Relaxed structures: TiPt3

The amount of Cd in TiPt3 was varied, by putting it in place of one Pt atom (site 2 of 2) in cells of 48 and 16 atoms. In each cell the atoms and the lattice relaxed.

TiPt3 (P63/mmc), relaxed in vdW-DF3-opt1 (Quantum ESPRESSO):
{"group": "P6_3/mmc", "cell": {"a": 5.539, "c": 9.022}, "sites": [["Pt", "6g", 0, 0.5, 0], ["Pt", "6h", 0.1667, 0.3333, 0.75], ["Ti", "2a", 0, 0, 0], ["Ti", "2c", "1/3", "2/3", 0.25]]}

Cd substituting for Pt (site 2 of 2) in TiPt3 (P63/mmc), 2.78% Cd, relaxed in r2SCAN (our DFT code):
{"group": "Amm2", "cell": {"a": 9.084, "b": 16.688, "c": 9.6}, "sites": [["Cd", "2b", 0.5, 0, 0.5037], ["Pt", "2a", 0, 0, 0.1656], ["Pt", "4c", 0.2508, 0, 0.8318], ["Pt", "4d", 0, 0.0834, 0.4164], ["Pt", "4d", 0, 0.0835, 0.9156], ["Pt", "4d", 0, 0.1673, 0.6676], ["Pt", "4d", 0, 0.2497, 0.417], ["Pt", "4e", 0.5, 0.0833, 0.2529], ["Pt", "4e", 0.5, 0.0846, 0.7529], ["Pt", "4e", 0.5, 0.1671, 0.0014], ["Pt", "4e", 0.5, 0.2495, 0.2504], ["Pt", "8f", 0.2489, 0.0837, 0.5825], ["Pt", "8f", 0.2496, 0.2499, 0.0838], ["Pt", "8f", 0.2506, 0.166, 0.3341], ["Pt", "8f", 0.2508, 0.0832, 0.0827], ["Ti", "2a", 0, 0, 0.6675], ["Ti", "2b", 0.5, 0, 0.0015], ["Ti", "4c", 0.2398, 0, 0.3258], ["Ti", "4d", 0, 0.1672, 0.1668], ["Ti", "4e", 0.5, 0.1732, 0.5013], ["Ti", "8f", 0.249, 0.1667, 0.8323]]}

Cd substituting for Pt (site 2 of 2) in TiPt3 (P63/mmc), 2.78% Cd, relaxed in PBEsol (our DFT code):
{"group": "Amm2", "cell": {"a": 9.03, "b": 16.593, "c": 9.55}, "sites": [["Cd", "2b", 0.5, 0, 0.5028], ["Pt", "2a", 0, 0, 0.1657], ["Pt", "4c", 0.2507, 0, 0.832], ["Pt", "4d", 0, 0.0834, 0.9158], ["Pt", "4d", 0, 0.0835, 0.4165], ["Pt", "4d", 0, 0.1672, 0.6674], ["Pt", "4d", 0, 0.2496, 0.417], ["Pt", "4e", 0.5, 0.0834, 0.2521], ["Pt", "4e", 0.5, 0.0844, 0.7525], ["Pt", "4e", 0.5, 0.167, 0.0013], ["Pt", "4e", 0.5, 0.2495, 0.2503], ["Pt", "8f", 0.2488, 0.0837, 0.5828], ["Pt", "8f", 0.2496, 0.2499, 0.0839], ["Pt", "8f", 0.2505, 0.0833, 0.0828], ["Pt", "8f", 0.2506, 0.166, 0.3342], ["Ti", "2a", 0, 0, 0.6673], ["Ti", "2b", 0.5, 0, 0.0012], ["Ti", "4c", 0.2406, 0, 0.3264], ["Ti", "4d", 0, 0.1671, 0.1666], ["Ti", "4e", 0.5, 0.1725, 0.5011], ["Ti", "8f", 0.2492, 0.1667, 0.8325]]}

Cd substituting for Pt (site 2 of 2) in TiPt3 (P63/mmc), 2.78% Cd, relaxed in HSE06 (our DFT code):
{"group": "Amm2", "cell": {"a": 9.055, "b": 16.647, "c": 9.57}, "sites": [["Cd", "2b", 0.5, 0, 0.5044], ["Pt", "2a", 0, 0, 0.1653], ["Pt", "4c", 0.2507, 0, 0.832], ["Pt", "4d", 0, 0.0833, 0.416], ["Pt", "4d", 0, 0.0835, 0.9153], ["Pt", "4d", 0, 0.1673, 0.6672], ["Pt", "4d", 0, 0.2498, 0.4168], ["Pt", "4e", 0.5, 0.0831, 0.2534], ["Pt", "4e", 0.5, 0.0847, 0.7531], ["Pt", "4e", 0.5, 0.1671, 0.0016], ["Pt", "4e", 0.5, 0.2495, 0.2507], ["Pt", "8f", 0.2485, 0.0836, 0.5824], ["Pt", "8f", 0.2496, 0.2499, 0.0837], ["Pt", "8f", 0.2504, 0.166, 0.3341], ["Pt", "8f", 0.2506, 0.0832, 0.0828], ["Ti", "2a", 0, 0, 0.6678], ["Ti", "2b", 0.5, 0, 0.0022], ["Ti", "4c", 0.2391, 0, 0.3252], ["Ti", "4d", 0, 0.1673, 0.167], ["Ti", "4e", 0.5, 0.1741, 0.5018], ["Ti", "8f", 0.2489, 0.1667, 0.832]]}

Cd substituting for Pt (site 2 of 2) in TiPt3 (P63/mmc), 8.33% Cd, relaxed in r2SCAN (our DFT code):
16
Lattice="5.6002 0 0 -2.8001 4.781 0 0 0 9.1552" pbc="T T T"
Pt 2.8 0.012 0.001
Pt -1.393 2.41 -0.001
Pt 1.393 2.41 -0.001
Pt 1.382 0.719 2.289
Pt 4.218 0.719 2.289
Cd 2.8 3.102 2.289
Ti 0 3.181 2.289
Pt 2.8 0.012 4.576
Pt -1.393 2.41 4.578
Pt 1.393 2.41 4.578
Ti 0 0.077 4.665
Pt 0 1.589 6.866
Ti 2.8 1.581 6.866
Pt -1.402 3.99 6.866
Pt 1.402 3.99 6.866
Ti 0 0.077 9.068

Cd substituting for Pt (site 2 of 2) in TiPt3 (P63/mmc), 8.33% Cd, relaxed in PBEsol (our DFT code):
16
Lattice="5.5639 0 0 -2.782 4.7593 0 0 0 9.095" pbc="T T T"
Pt 2.782 0.006 0.006
Pt 1.377 0.734 2.274
Pt 4.187 0.734 2.274
Cd 2.782 3.109 2.274
Ti 0 3.156 2.274
Pt 2.782 0.006 4.542
Ti 0 0.07 4.629
Pt -1.386 2.394 4.554
Pt 1.386 2.394 4.554
Pt 0 1.579 6.821
Ti 2.782 1.576 6.821
Pt -1.39 3.97 6.821
Pt 1.39 3.97 6.821
Ti 0 0.07 9.014
Pt -1.386 2.394 9.088
Pt 1.386 2.394 9.088

Cd substituting for Pt (site 2 of 2) in TiPt3 (P63/mmc), 8.33% Cd, relaxed in vdW-DF3-opt1 (Quantum ESPRESSO):
16
Lattice="5.584 0 0 -2.792 4.7727 0 0 0 9.1293" pbc="T T T"
Pt 2.792 0.009 0.003
Pt 1.378 0.727 2.282
Pt 4.206 0.727 2.282
Cd 2.792 3.11 2.282
Ti 0 3.168 2.282
Pt 2.792 0.009 4.562
Ti 0 0.072 4.647
Pt -1.391 2.403 4.568
Pt 1.391 2.403 4.568
Pt 0 1.584 6.847
Ti 2.792 1.581 6.847
Pt -1.398 3.983 6.847
Pt 1.398 3.983 6.847
Ti 0 0.072 9.047
Pt -1.391 2.403 9.126
Pt 1.391 2.403 9.126

Cd substituting for Pt (site 2 of 2) in TiPt3 (P63/mmc), 8.33% Cd, relaxed in HSE06 (our DFT code):
16
Lattice="5.5908 0 0 -2.7954 4.7652 0 0 0 9.125" pbc="T T T"
Pt 1.372 0.698 2.281
Pt 4.219 0.698 2.281
Cd 2.795 3.063 2.281
Ti 0 3.191 2.281
Pt 2.795 0.015 4.577
Ti 0 0.082 4.644
Pt -1.389 2.399 4.57
Pt 1.389 2.399 4.57
Pt 0 1.597 6.844
Ti 2.795 1.58 6.844
Pt -1.402 3.986 6.844
Pt 1.402 3.986 6.844
Ti 0 0.082 9.043
Pt 2.795 0.015 9.11
Pt -1.389 2.399 9.118
Pt 1.389 2.399 9.118
